Relaxed structures: Ca2Pt2Cd

Films of Ca2Pt2Cd with (010) faces were cut to different thicknesses. Each has the bulk's composition, and bare surfaces. The in-plane lattice was held at the bulk's, and all atoms relaxed.

The (010) surface of Ca2Pt2Cd (Immm), 5.8 Å film, relaxed in r2SCAN:
10
Lattice="4.4403 0 0 0 8.5221 0 0 0 18.5329" pbc="T T F"
Pt 0 0 6.851
Ca 2.22 1.713 7.696
Cd 0 4.261 7.71
Ca 2.22 6.809 7.696
Pt 2.22 4.261 9.143
Pt 0 0 9.39
Cd 2.22 0 10.823
Ca 0 2.548 10.837
Ca 0 5.974 10.837
Pt 2.22 4.261 11.682

The (010) surface of Ca2Pt2Cd (Immm), 5.8 Å film, relaxed in PBEsol:
10
Lattice="4.4331 0 0 0 8.4561 0 0 0 18.5329" pbc="T T F"
Pt 0 0 6.87
Ca 2.217 1.695 7.718
Cd 0 4.228 7.721
Ca 2.217 6.761 7.718
Pt 2.217 4.228 9.137
Pt 0 0 9.396
Cd 2.217 0 10.812
Ca 0 2.533 10.815
Ca 0 5.923 10.815
Pt 2.217 4.228 11.662

The (010) surface of Ca2Pt2Cd (Immm), 8.7 Å film, relaxed in r2SCAN:
15
Lattice="4.4403 0 0 0 8.5221 0 0 0 21.4319" pbc="T T F"
Pt 0 0 6.735
Ca 2.22 1.737 7.659
Ca 2.22 6.785 7.659
Cd 0 4.261 7.798
Pt 0 0 9.257
Pt 2.22 4.261 9.359
Cd 2.22 0 10.716
Ca 0 2.565 10.716
Ca 0 5.957 10.716
Pt 2.22 4.261 12.073
Pt 0 0 12.175
Cd 0 4.261 13.634
Ca 2.22 1.737 13.773
Ca 2.22 6.785 13.773
Pt 0 0 14.697

The (010) surface of Ca2Pt2Cd (Immm), 8.7 Å film, relaxed in PBEsol:
15
Lattice="4.4331 0 0 0 8.4561 0 0 0 21.4319" pbc="T T F"
Pt 0 0 6.77
Ca 2.217 1.72 7.7
Ca 2.217 6.736 7.7
Cd 0 4.228 7.828
Pt 0 0 9.278
Pt 2.217 4.228 9.371
Cd 2.217 0 10.716
Ca 0 2.547 10.716
Ca 0 5.909 10.716
Pt 2.217 4.228 12.061
Pt 0 0 12.154
Cd 0 4.228 13.604
Ca 2.217 1.72 13.732
Ca 2.217 6.736 13.732
Pt 0 0 14.662

The (010) surface of Ca2Pt2Cd (Immm), 11.6 Å film, relaxed in r2SCAN:
20
Lattice="4.4403 0 0 0 8.5221 0 0 0 24.331" pbc="T T F"
Pt 0 0 6.718
Ca 2.22 1.72 7.657
Ca 2.22 6.802 7.657
Cd 0 4.261 7.779
Pt 0 0 9.251
Pt 2.22 4.261 9.336
Cd 2.22 0 10.738
Ca 0 2.556 10.684
Ca 0 5.966 10.684
Pt 2.22 4.261 12.022
Pt 0 0 12.309
Ca 2.22 1.705 13.647
Cd 0 4.261 13.593
Ca 2.22 6.817 13.647
Pt 0 0 14.995
Pt 2.22 4.261 15.08
Cd 2.22 0 16.552
Ca 0 2.541 16.674
Ca 0 5.981 16.674
Pt 2.22 4.261 17.613

The (010) surface of Ca2Pt2Cd (Immm), 11.6 Å film, relaxed in PBEsol:
20
Lattice="4.4331 0 0 0 8.4561 0 0 0 24.331" pbc="T T F"
Pt 0 0 6.778
Ca 2.217 1.705 7.715
Ca 2.217 6.751 7.715
Cd 0 4.228 7.826
Pt 0 0 9.297
Pt 2.217 4.228 9.367
Ca 0 2.538 10.703
Ca 0 5.918 10.703
Cd 2.217 0 10.757
Pt 2.217 4.228 12.031
Pt 0 0 12.3
Ca 2.217 1.69 13.628
Cd 0 4.228 13.574
Ca 2.217 6.766 13.628
Pt 0 0 14.964
Pt 2.217 4.228 15.034
Cd 2.217 0 16.505
Ca 0 2.523 16.616
Ca 0 5.933 16.616
Pt 2.217 4.228 17.553
